Relaxed structures: Lu2PBi

Superlattices of Lu2PBi and Sc2PBi were built with (10-10) interfaces. Each has n planes of Lu and then n of Sc, and n was varied. Indices refer to the conventional cell of the ordered crystal (R-3m). Each stands free: its atoms and lattice relaxed, so the two kinds of layer share one in-plane lattice. The two pure crystals are given unstrained, in the same structure.

Lu2PBi (R-3m), relaxed in PBE (CP2K):
{"group": "R-3m", "cell": {"a": 4.085, "c": 20.99}, "sites": [["Bi", "3a", 0, 0, 0], ["Lu", "6c", 0, 0, 0.2379], ["P", "3b", 0, 0, 0.5]]}

LuScPBi (P2/m), 1 + 1 superlattice, relaxed in PBE (CP2K):
{"group": "P2/m", "cell": {"a": 6.921, "b": 4.002, "c": 7.321, "beta": 108.37}, "sites": [["Bi", "1a", 0, 0, 0], ["Bi", "1e", 0.5, 0.5, 0], ["Lu", "2n", 0.2624, 0.5, 0.2888], ["P", "1f", 0, 0.5, 0.5], ["P", "1g", 0.5, 0, 0.5], ["Sc", "2m", 0.2355, 0, 0.7102]]}

Sc2PBi (R-3m), relaxed in PBE (CP2K):
{"group": "R-3m", "cell": {"a": 3.893, "c": 20.746}, "sites": [["Bi", "3a", 0, 0, 0], ["P", "3b", 0, 0, 0.5], ["Sc", "6c", 0, 0, 0.2351]]}
